Relaxed structures: HfFe4Zr

A uniaxial stress strained HfFe4Zr along [001]. Positive strain is tensile. The atoms and the rest of the lattice relaxed, so that the only stress is the imposed one.

HfFe4Zr (F-43m), spin-polarized, relaxed in PBEsol (VASP):
{"group": "F-43m", "cell": {"a": 6.893}, "sites": [["Fe", "16e", 0.1252, 0.1252, 0.3748], ["Hf", "4a", 0, 0, 0], ["Zr", "4d", 0.25, 0.25, 0.75]]}

HfFe4Zr (F-43m), spin-polarized, relaxed in r2SCAN+rVV10 (our DFT code):
{"group": "F-43m", "cell": {"a": 7.039}, "sites": [["Fe", "16e", 0.1252, 0.1252, 0.6252], ["Hf", "4a", 0, 0, 0], ["Zr", "4c", 0.25, 0.25, 0.25]]}

HfFe4Zr (F-43m), -2% uniaxial strain along [001], spin-polarized, relaxed in PBEsol (VASP):
{"group": "I-4m2", "cell": {"a": 4.91, "c": 6.755}, "sites": [["Fe", "8i", 0, 0.2504, 0.3746], ["Hf", "2a", 0, 0, 0], ["Zr", "2d", 0, 0.5, 0.75]]}

HfFe4Zr (F-43m), -2% uniaxial strain along [001], spin-polarized, relaxed in LDA (our DFT code) (doubtful):
{"group": "I-4m2", "cell": {"a": 4.83, "c": 6.646}, "sites": [["Fe", "8i", 0, 0.2504, 0.3746], ["Hf", "2a", 0, 0, 0], ["Zr", "2d", 0, 0.5, 0.75]]}

HfFe4Zr (F-43m), -2% uniaxial strain along [001], spin-polarized, relaxed in r2SCAN+rVV10 (our DFT code):
{"group": "I-4m2", "cell": {"a": 5.006, "c": 6.898}, "sites": [["Fe", "8i", 0, 0.2502, 0.3747], ["Hf", "2a", 0, 0, 0], ["Zr", "2d", 0, 0.5, 0.75]]}

HfFe4Zr (F-43m), -1% uniaxial strain along [001], spin-polarized, relaxed in PBEsol (VASP):
{"group": "I-4m2", "cell": {"a": 4.892, "c": 6.824}, "sites": [["Fe", "8i", 0, 0.2504, 0.3747], ["Hf", "2a", 0, 0, 0], ["Zr", "2d", 0, 0.5, 0.75]]}

HfFe4Zr (F-43m), -1% uniaxial strain along [001], spin-polarized, relaxed in LDA (our DFT code) (doubtful):
{"group": "I-4m2", "cell": {"a": 4.811, "c": 6.714}, "sites": [["Fe", "8i", 0, 0.2505, 0.3747], ["Hf", "2a", 0, 0, 0], ["Zr", "2d", 0, 0.5, 0.75]]}

HfFe4Zr (F-43m), -1% uniaxial strain along [001], spin-polarized, relaxed in r2SCAN+rVV10 (our DFT code):
{"group": "I-4m2", "cell": {"a": 4.991, "c": 6.968}, "sites": [["Fe", "8i", 0, 0.2503, 0.3748], ["Hf", "2a", 0, 0, 0], ["Zr", "2d", 0, 0.5, 0.75]]}

HfFe4Zr (F-43m), +1% uniaxial strain along [001], spin-polarized, relaxed in PBEsol (VASP):
{"group": "I-4m2", "cell": {"a": 4.857, "c": 6.962}, "sites": [["Fe", "8i", 0, 0.2505, 0.3748], ["Hf", "2a", 0, 0, 0], ["Zr", "2d", 0, 0.5, 0.75]]}

HfFe4Zr (F-43m), +1% uniaxial strain along [001], spin-polarized, relaxed in LDA (our DFT code) (doubtful):
{"group": "I-4m2", "cell": {"a": 4.779, "c": 6.849}, "sites": [["Fe", "8i", 0, 0.2506, 0.3748], ["Hf", "2a", 0, 0, 0], ["Zr", "2d", 0, 0.5, 0.75]]}

HfFe4Zr (F-43m), +1% uniaxial strain along [001], spin-polarized, relaxed in r2SCAN+rVV10 (our DFT code):
{"group": "I-4m2", "cell": {"a": 4.964, "c": 7.109}, "sites": [["Fe", "8i", 0, 0.2504, 0.3749], ["Hf", "2a", 0, 0, 0], ["Zr", "2d", 0, 0.5, 0.75]]}

HfFe4Zr (F-43m), +2% uniaxial strain along [001], spin-polarized, relaxed in PBEsol (VASP):
{"group": "I-4m2", "cell": {"a": 4.841, "c": 7.031}, "sites": [["Fe", "8i", 0, 0.2506, 0.3749], ["Hf", "2a", 0, 0, 0], ["Zr", "2d", 0, 0.5, 0.75]]}

HfFe4Zr (F-43m), +2% uniaxial strain along [001], spin-polarized, relaxed in LDA (our DFT code):
{"group": "I-4m2", "cell": {"a": 4.767, "c": 6.917}, "sites": [["Fe", "8i", 0, 0.2507, 0.3748], ["Hf", "2a", 0, 0, 0], ["Zr", "2d", 0, 0.5, 0.75]]}

HfFe4Zr (F-43m), +2% uniaxial strain along [001], spin-polarized, relaxed in r2SCAN+rVV10 (our DFT code):
{"group": "I-4m2", "cell": {"a": 4.951, "c": 7.18}, "sites": [["Fe", "8i", 0, 0.2505, 0.3749], ["Hf", "2a", 0, 0, 0], ["Zr", "2d", 0, 0.5, 0.75]]}

HfFe4Zr (F-43m), +2% uniaxial strain along [001], other dimensions held, spin-polarized, relaxed in PBEsol (VASP):
{"group": "I-4m2", "cell": {"a": 4.874, "c": 7.031}, "sites": [["Fe", "8i", 0, 0.2505, 0.3749], ["Hf", "2a", 0, 0, 0], ["Zr", "2d", 0, 0.5, 0.75]]}

HfFe4Zr (F-43m), +2% uniaxial strain along [001], other dimensions held, spin-polarized, relaxed in LDA (our DFT code):
{"group": "I-4m2", "cell": {"a": 4.795, "c": 6.917}, "sites": [["Fe", "8i", 0, 0.2507, 0.3748], ["Hf", "2a", 0, 0, 0], ["Zr", "2d", 0, 0.5, 0.75]]}

HfFe4Zr (F-43m), +2% uniaxial strain along [001], other dimensions held, spin-polarized, relaxed in r2SCAN+rVV10 (our DFT code):
{"group": "I-4m2", "cell": {"a": 4.977, "c": 7.18}, "sites": [["Fe", "8i", 0, 0.2505, 0.3749], ["Hf", "2a", 0, 0, 0], ["Zr", "2d", 0, 0.5, 0.75]]}
